Relaxed structures: Li3Ge

In Li3Ge, every Ge atom was replaced by Zn, Ga or Pb. Each began in the structure of Li3Ge, and the atoms and the lattice relaxed within its symmetry.

Li3Ge (Fm-3m), relaxed in PBE (GPAW):
{"group": "Fm-3m", "cell": {"a": 6.246}, "sites": [["Ge", "4a", 0, 0, 0], ["Li", "4b", 0, 0, 0.5], ["Li", "8c", 0.25, 0.25, 0.25]]}

Li3Ge (Fm-3m), relaxed in r2SCAN (GPAW):
{"group": "Fm-3m", "cell": {"a": 6.226}, "sites": [["Ge", "4a", 0, 0, 0], ["Li", "4b", 0, 0, 0.5], ["Li", "8c", 0.25, 0.25, 0.25]]}

Li3Zn (Fm-3m), relaxed in PBE (GPAW):
{"group": "Fm-3m", "cell": {"a": 6.418}, "sites": [["Li", "4b", 0, 0, 0.5], ["Li", "8c", 0.25, 0.25, 0.25], ["Zn", "4a", 0, 0, 0]]}

Li3Pb (Fm-3m), relaxed in PBEsol (VASP):
{"group": "Fm-3m", "cell": {"a": 6.609}, "sites": [["Li", "4b", 0, 0, 0.5], ["Li", "8c", 0.25, 0.25, 0.25], ["Pb", "4a", 0, 0, 0]]}

Li3Pb (Fm-3m), relaxed in r2SCAN (GPAW):
{"group": "Fm-3m", "cell": {"a": 6.681}, "sites": [["Li", "4b", 0, 0, 0.5], ["Li", "8c", 0.25, 0.25, 0.25], ["Pb", "4a", 0, 0, 0]]}

Li3Pb (Fm-3m), held on the lattice of Li3Ge, relaxed in PBEsol (VASP) (doubtful):
{"group": "Fm-3m", "cell": {"a": 6.159}, "sites": [["Li", "4b", 0, 0, 0.5], ["Li", "8c", 0.25, 0.25, 0.25], ["Pb", "4a", 0, 0, 0]]}

Li3Pb (Fm-3m), held on the lattice of Li3Ge, relaxed in PBE (GPAW):
{"group": "Fm-3m", "cell": {"a": 6.247}, "sites": [["Li", "4b", 0, 0, 0.5], ["Li", "8c", 0.25, 0.25, 0.25], ["Pb", "4a", 0, 0, 0]]}
